Relaxed structures: W2Mo3Se10

The amount of Ta in a sheet of W2Mo3Se10 was varied, by putting it in place of one Mo atom (site 3 of 3) in cells of 45 and 30 atoms. In each cell the atoms and the in-plane lattice relaxed.

A sheet of W2Mo3Se10, relaxed in r2SCAN:
15
Lattice="3.3176 0 0 -1.6588 14.3687 0 0 0 16.3816" pbc="T T F"
Se 0 1.913 6.537
Se 1.659 4.794 6.537
Se 0 7.664 6.534
Se 1.659 10.535 6.536
Se 0 13.411 6.533
W 1.659 0.949 8.192
Mo 0 3.839 8.192
Mo 1.659 6.707 8.192
W 0 9.573 8.192
Mo 1.659 12.458 8.192
Se 0 1.913 9.846
Se 1.659 4.794 9.846
Se 0 7.664 9.849
Se 1.659 10.535 9.847
Se 0 13.411 9.85

A sheet of W2Mo3Se10, relaxed in PBEsol:
15
Lattice="3.2692 0 0 -1.6346 14.1575 0 0 0 16.3816" pbc="T T F"
Se 0 1.89 6.525
Se 1.635 4.723 6.528
Se 0 7.547 6.525
Se 1.635 10.383 6.524
Se 0 13.211 6.524
W 1.635 0.938 8.192
Mo 0 3.782 8.192
Mo 1.635 6.606 8.192
W 0 9.433 8.192
Mo 1.635 12.273 8.192
Se 0 1.89 9.858
Se 1.635 4.723 9.855
Se 0 7.547 9.859
Se 1.635 10.383 9.859
Se 0 13.211 9.859

Ta substituting for Mo (site 3 of 3) in a sheet of W2Mo3Se10, 11.1% Ta, relaxed in r2SCAN:
45
Lattice="-4.9874 -14.3963 0 9.9748 0 0 0 0 16.3816" pbc="T T F"
Se -1.662 -12.481 6.542
Se 1.662 -12.481 6.542
Se 4.987 -12.512 6.525
Se -3.3 -9.575 6.519
Se 0 -9.588 6.532
Se 3.3 -9.575 6.519
Se -1.658 -6.709 6.532
Se 1.658 -6.709 6.532
Se 4.987 -6.716 6.536
Se 0 -3.838 6.536
Se 3.325 -3.844 6.538
Se 6.649 -3.844 6.538
Se 1.667 -0.97 6.53
Se 4.987 -0.963 6.535
Se 8.308 -0.97 6.53
W -3.316 -13.467 8.192
W 3.316 -13.467 8.192
W 0 -13.448 8.192
Mo -1.643 -10.547 8.192
Mo 1.643 -10.547 8.192
Ta 4.987 -10.543 8.192
Mo 0 -7.671 8.192
Mo 3.316 -7.655 8.192
Mo 6.659 -7.655 8.192
W -1.659 -4.802 8.192
W 1.659 -4.802 8.192
W 4.987 -4.807 8.192
Mo 0 -1.915 8.192
Mo 3.325 -1.92 8.192
Mo 6.65 -1.92 8.192
Se -1.662 -12.481 9.841
Se 1.662 -12.481 9.841
Se 4.987 -6.716 9.848
Se 0 -3.838 9.847
Se 3.325 -3.844 9.846
Se 6.649 -3.844 9.846
Se 4.987 -0.963 9.848
Se 4.987 -12.512 9.858
Se -3.3 -9.575 9.865
Se 0 -9.588 9.851
Se 3.3 -9.575 9.865
Se -1.658 -6.709 9.851
Se 1.658 -6.709 9.851
Se 1.667 -0.97 9.853
Se 8.308 -0.97 9.853

Ta substituting for Mo (site 3 of 3) in a sheet of W2Mo3Se10, 11.1% Ta, relaxed in PBEsol:
45
Lattice="-4.9152 -14.1854 0 9.8305 0 0 0 0 16.3816" pbc="T T F"
Se -1.639 -12.293 6.531
Se 1.639 -12.293 6.531
Se 4.915 -12.329 6.51
Se -3.248 -9.433 6.508
Se 0 -9.448 6.524
Se 3.248 -9.433 6.508
Se -1.633 -6.614 6.522
Se 1.633 -6.614 6.522
Se 4.915 -6.624 6.528
Se 0 -3.78 6.525
Se 3.278 -3.785 6.525
Se 6.553 -3.785 6.525
Se 1.642 -0.959 6.521
Se 4.915 -0.951 6.526
Se 8.188 -0.959 6.521
W -3.27 -13.267 8.192
W 3.27 -13.267 8.192
W 0 -13.248 8.192
Mo -1.621 -10.39 8.192
Mo 1.621 -10.39 8.192
Ta 4.915 -10.391 8.192
Mo 0 -7.56 8.192
Mo 3.265 -7.547 8.192
Mo 6.566 -7.547 8.192
W -1.636 -4.731 8.192
W 1.636 -4.731 8.192
W 4.915 -4.736 8.192
Mo 0 -1.889 8.192
Mo 3.277 -1.894 8.192
Mo 6.553 -1.894 8.192
Se -1.639 -12.293 9.852
Se 1.639 -12.293 9.852
Se 4.915 -12.329 9.873
Se -3.248 -9.433 9.875
Se 0 -9.448 9.86
Se 3.248 -9.433 9.875
Se -1.633 -6.614 9.862
Se 1.633 -6.614 9.862
Se 4.915 -6.624 9.856
Se 0 -3.78 9.859
Se 3.278 -3.785 9.858
Se 6.553 -3.785 9.858
Se 1.642 -0.959 9.862
Se 4.915 -0.951 9.857
Se 8.188 -0.959 9.862

Ta substituting for Mo (site 3 of 3) in a sheet of W2Mo3Se10, 11.1% Ta, relaxed in HSE06:
45
Lattice="-4.9397 -14.2625 0 9.8794 0 0 0 0 16.3816" pbc="T T F"
Se -1.647 -12.36 6.543
Se 1.647 -12.36 6.543
Se 4.94 -12.4 6.527
Se -3.26 -9.483 6.521
Se 0 -9.497 6.535
Se 3.26 -9.483 6.521
Se 4.94 -6.657 6.537
Se -1.643 -6.649 6.537
Se 1.643 -6.649 6.537
Se 0 -3.799 6.536
Se 3.294 -3.806 6.538
Se 6.586 -3.806 6.538
Se 1.652 -0.967 6.533
Se 4.94 -0.956 6.541
Se 8.228 -0.967 6.533
W -3.279 -13.347 8.192
W 0 -13.318 8.192
W 3.279 -13.347 8.192
Mo -1.622 -10.447 8.192
Mo 1.622 -10.447 8.192
Ta 4.94 -10.439 8.192
Mo 0 -7.603 8.192
Mo 3.288 -7.584 8.192
Mo 6.592 -7.584 8.192
W -1.643 -4.755 8.192
W 1.643 -4.755 8.192
W 4.94 -4.764 8.192
Mo 0 -1.898 8.192
Mo 3.293 -1.905 8.192
Mo 6.586 -1.905 8.192
Se -1.647 -12.36 9.841
Se 1.647 -12.36 9.841
Se 0 -9.497 9.848
Se 4.94 -6.657 9.846
Se -1.643 -6.649 9.846
Se 1.643 -6.649 9.846
Se 0 -3.799 9.847
Se 3.294 -3.806 9.845
Se 6.586 -3.806 9.845
Se 4.94 -0.956 9.843
Se 4.94 -12.4 9.856
Se -3.26 -9.483 9.862
Se 3.26 -9.483 9.862
Se 1.652 -0.967 9.85
Se 8.228 -0.967 9.85

Ta substituting for Mo (site 3 of 3) in a sheet of W2Mo3Se10, 16.7% Ta, relaxed in r2SCAN:
30
Lattice="1.669 14.4264 0 -6.6683 -0.0009 0 0 0 16.3816" pbc="T T F"
Se -3.339 1.917 6.539
Se 0.005 1.88 6.536
Se -4.977 4.829 6.538
Se -1.683 4.841 6.514
Se -3.334 7.717 6.53
Se 0.001 7.699 6.541
Se -5.003 10.575 6.543
Se -1.664 10.575 6.535
Se -3.33 13.443 6.532
Se -0.004 13.457 6.539
W -4.979 0.917 8.192
W -1.694 0.944 8.192
Mo -3.305 3.855 8.192
Ta -0.023 3.857 8.192
Mo -4.984 6.764 8.192
Mo -1.684 6.758 8.192
W -3.326 9.619 8.192
W -0.006 9.611 8.192
Mo -5.001 12.504 8.192
Mo -1.666 12.494 8.192
Se -3.339 1.917 9.844
Se 0.005 1.88 9.847
Se -4.977 4.829 9.845
Se 0.001 7.699 9.843
Se -5.003 10.575 9.841
Se -1.664 10.575 9.849
Se -0.004 13.457 9.845
Se -1.683 4.841 9.87
Se -3.334 7.717 9.853
Se -3.33 13.443 9.851

Ta substituting for Mo (site 3 of 3) in a sheet of W2Mo3Se10, 16.7% Ta, relaxed in PBEsol:
30
Lattice="1.6433 14.1996 0 -6.5625 -0.0012 0 0 0 16.3816" pbc="T T F"
Se -3.282 1.895 6.527
Se 0.002 1.853 6.517
Se -4.897 4.757 6.512
Se -1.661 4.761 6.505
Se -3.28 7.59 6.513
Se 0.001 7.569 6.533
Se -4.922 10.413 6.528
Se -1.638 10.412 6.523
Se -3.275 13.236 6.519
Se -0.002 13.24 6.524
W -4.905 0.912 8.192
W -1.659 0.922 8.192
Mo -3.272 3.792 8.192
Ta -0.005 3.8 8.192
Mo -4.898 6.65 8.192
Mo -1.662 6.647 8.192
W -3.276 9.464 8.192
W -0.002 9.463 8.192
Mo -4.918 12.308 8.192
Mo -1.64 12.301 8.192
Se -3.282 1.895 9.856
Se 0.002 1.853 9.867
Se -4.897 4.757 9.871
Se -1.661 4.761 9.879
Se -3.28 7.59 9.871
Se 0.001 7.569 9.85
Se -4.922 10.413 9.855
Se -1.638 10.412 9.86
Se -3.275 13.236 9.864
Se -0.002 13.24 9.86

Ta substituting for Mo (site 3 of 3) in a sheet of W2Mo3Se10, 16.7% Ta, relaxed in HSE06:
30
Lattice="1.653 14.2701 0 -6.5993 -0.0014 0 0 0 16.3816" pbc="T T F"
Se -3.302 1.897 6.533
Se 0.004 1.855 6.521
Se -4.921 4.779 6.538
Se -1.67 4.788 6.521
Se -3.3 7.634 6.527
Se 0 7.609 6.541
Se -4.951 10.466 6.543
Se -1.646 10.465 6.533
Se -3.293 13.298 6.534
Se -0.003 13.308 6.539
W -4.922 0.914 8.192
W -1.677 0.934 8.192
Mo -3.278 3.808 8.192
Ta -0.015 3.795 8.192
Mo -4.928 6.695 8.192
Mo -1.672 6.689 8.192
W -3.29 9.515 8.192
W -0.006 9.506 8.192
Mo -4.947 12.372 8.192
Mo -1.648 12.359 8.192
Se -4.921 4.779 9.846
Se 0 7.609 9.842
Se -4.951 10.466 9.84
Se -3.293 13.298 9.85
Se -0.003 13.308 9.844
Se -3.302 1.897 9.851
Se 0.004 1.855 9.862
Se -1.67 4.788 9.863
Se -3.3 7.634 9.856
Se -1.646 10.465 9.851
